Relaxed structures: ScAlCl6

Biaxial strain was applied to a sheet of ScAlCl6 in its plane. Positive strain is tensile. Only the atoms relaxed in the strained cells.

A sheet of ScAlCl6, relaxed in r2SCAN (VASP):
8
Lattice="6.1978 0 0 -3.0989 5.3675 0 0 0 15.7305" pbc="T T F"
Cl -1.021 1.985 6.502
Cl 1.89 3.49 6.502
Cl -0.869 5.259 6.502
Sc 3.099 1.789 7.864
Al 0 3.578 7.864
Cl 1.021 1.985 9.226
Cl -1.89 3.49 9.226
Cl 0.869 5.259 9.226

A sheet of ScAlCl6, relaxed in PBEsol (Quantum ESPRESSO):
8
Lattice="6.1618 0 0 -3.0809 5.3363 0 0 0 15.7305" pbc="T T F"
Cl -1.026 1.972 6.502
Cl 1.886 3.462 6.502
Cl -0.86 5.239 6.502
Sc 3.081 1.779 7.864
Al 0 3.558 7.864
Cl 1.026 1.972 9.226
Cl -1.886 3.462 9.226
Cl 0.86 5.239 9.226

A sheet of ScAlCl6, relaxed in SCAN (VASP):
8
Lattice="6.1792 0 0 -3.0896 5.3514 0 0 0 15.7305" pbc="T T F"
Cl -1.018 1.978 6.502
Cl 1.885 3.481 6.502
Cl -0.867 5.244 6.502
Sc 3.09 1.784 7.864
Al 0 3.568 7.864
Cl 1.018 1.978 9.226
Cl -1.885 3.481 9.226
Cl 0.867 5.244 9.226

A sheet of ScAlCl6, relaxed in LDA (CP2K):
8
Lattice="6.0268 0 0 -3.0134 5.2193 0 0 0 15.7305" pbc="T T F"
Cl -0.983 1.889 6.511
Cl 1.869 3.423 6.511
Cl -0.886 5.127 6.511
Sc 3.013 1.74 7.864
Al 0 3.48 7.864
Cl 0.983 1.889 9.217
Cl -1.869 3.423 9.217
Cl 0.886 5.127 9.217

A sheet of ScAlCl6, +0.75% biaxial strain in its plane, relaxed in r2SCAN (VASP):
8
Lattice="6.2444 0 0 -3.1222 5.4078 0 0 0 15.7305" pbc="T T F"
Cl -1.036 2.013 6.506
Cl 1.897 3.504 6.506
Cl -0.861 5.298 6.506
Sc 3.122 1.803 7.864
Al 0 3.605 7.864
Cl 1.036 2.013 9.222
Cl -1.897 3.504 9.222
Cl 0.861 5.298 9.222

A sheet of ScAlCl6, +0.75% biaxial strain in its plane, relaxed in PBEsol (Quantum ESPRESSO):
8
Lattice="6.2081 0 0 -3.104 5.3764 0 0 0 15.7305" pbc="T T F"
Cl -1.041 2 6.506
Cl 1.892 3.474 6.506
Cl -0.851 5.278 6.506
Sc 3.104 1.792 7.864
Al 0 3.584 7.864
Cl 1.041 2 9.222
Cl -1.892 3.474 9.222
Cl 0.851 5.278 9.222

A sheet of ScAlCl6, +0.75% biaxial strain in its plane, relaxed in SCAN (VASP):
8
Lattice="6.2293 0 0 -3.1147 5.3948 0 0 0 15.7305" pbc="T T F"
Cl -1.033 2.007 6.507
Cl 1.893 3.497 6.507
Cl -0.86 5.286 6.507
Sc 3.115 1.798 7.864
Al 0 3.597 7.864
Cl 1.033 2.007 9.222
Cl -1.893 3.497 9.222
Cl 0.86 5.286 9.222

A sheet of ScAlCl6, +0.75% biaxial strain in its plane, relaxed in LDA (CP2K):
8
Lattice="6.0714 0 0 -3.0357 5.258 0 0 0 15.7305" pbc="T T F"
Cl -0.998 1.916 6.516
Cl 1.876 3.436 6.516
Cl -0.878 5.164 6.516
Sc 3.036 1.753 7.864
Al 0 3.505 7.864
Cl 0.998 1.916 9.213
Cl -1.876 3.436 9.213
Cl 0.878 5.164 9.213

A sheet of ScAlCl6, +1.5% biaxial strain in its plane, relaxed in r2SCAN (VASP):
8
Lattice="6.2908 0 0 -3.1454 5.448 0 0 0 15.7305" pbc="T T F"
Cl -1.051 2.041 6.51
Cl 1.903 3.517 6.51
Cl -0.852 5.337 6.51
Sc 3.145 1.816 7.864
Al 0 3.632 7.864
Cl 1.051 2.041 9.218
Cl -1.903 3.517 9.218
Cl 0.852 5.337 9.218

A sheet of ScAlCl6, +1.5% biaxial strain in its plane, relaxed in PBEsol (Quantum ESPRESSO):
8
Lattice="6.2543 0 0 -3.1272 5.4164 0 0 0 15.7305" pbc="T T F"
Cl -1.057 2.029 6.51
Cl 1.898 3.487 6.51
Cl -0.842 5.317 6.51
Sc 3.127 1.805 7.864
Al 0 3.611 7.864
Cl 1.057 2.029 9.219
Cl -1.898 3.487 9.219
Cl 0.842 5.317 9.219

A sheet of ScAlCl6, +1.5% biaxial strain in its plane, relaxed in SCAN (VASP):
8
Lattice="6.2757 0 0 -3.1378 5.4349 0 0 0 15.7305" pbc="T T F"
Cl -1.049 2.035 6.51
Cl 1.9 3.509 6.51
Cl -0.851 5.325 6.51
Sc 3.138 1.812 7.864
Al 0 3.623 7.864
Cl 1.049 2.035 9.219
Cl -1.9 3.509 9.219
Cl 0.851 5.325 9.219

A sheet of ScAlCl6, +1.5% biaxial strain in its plane, relaxed in LDA (CP2K):
8
Lattice="6.1166 0 0 -3.0583 5.2971 0 0 0 15.7305" pbc="T T F"
Cl -1.013 1.943 6.52
Cl 1.882 3.449 6.52
Cl -0.869 5.202 6.52
Sc 3.058 1.766 7.864
Al 0 3.531 7.864
Cl 1.013 1.943 9.209
Cl -1.882 3.449 9.209
Cl 0.869 5.202 9.209

A sheet of ScAlCl6, +3% biaxial strain in its plane, relaxed in r2SCAN (VASP):
8
Lattice="6.3838 0 0 -3.1919 5.5285 0 0 0 15.7305" pbc="T T F"
Cl -1.081 2.098 6.517
Cl 1.915 3.544 6.517
Cl -0.835 5.416 6.517
Sc 3.192 1.843 7.864
Al 0 3.686 7.864
Cl 1.081 2.098 9.212
Cl -1.915 3.544 9.212
Cl 0.835 5.416 9.212

A sheet of ScAlCl6, +3% biaxial strain in its plane, relaxed in PBEsol (Quantum ESPRESSO):
8
Lattice="6.3467 0 0 -3.1734 5.4964 0 0 0 15.7305" pbc="T T F"
Cl -1.088 2.087 6.516
Cl 1.91 3.51 6.516
Cl -0.822 5.395 6.516
Sc 3.173 1.832 7.864
Al 0 3.664 7.864
Cl 1.088 2.087 9.213
Cl -1.91 3.51 9.213
Cl 0.822 5.395 9.213

A sheet of ScAlCl6, +3% biaxial strain in its plane, relaxed in SCAN (VASP):
8
Lattice="6.3684 0 0 -3.1842 5.5152 0 0 0 15.7305" pbc="T T F"
Cl -1.079 2.093 6.517
Cl 1.911 3.535 6.517
Cl -0.832 5.403 6.517
Sc 3.184 1.838 7.864
Al 0 3.677 7.864
Cl 1.079 2.093 9.212
Cl -1.911 3.535 9.212
Cl 0.832 5.403 9.212

A sheet of ScAlCl6, +3% biaxial strain in its plane, relaxed in LDA (CP2K):
8
Lattice="6.207 0 0 -3.1035 5.3754 0 0 0 15.7305" pbc="T T F"
Cl -1.043 1.999 6.527
Cl 1.893 3.473 6.527
Cl -0.851 5.279 6.527
Sc 3.104 1.792 7.864
Al 0 3.584 7.864
Cl 1.043 1.999 9.201
Cl -1.893 3.473 9.201
Cl 0.851 5.279 9.201
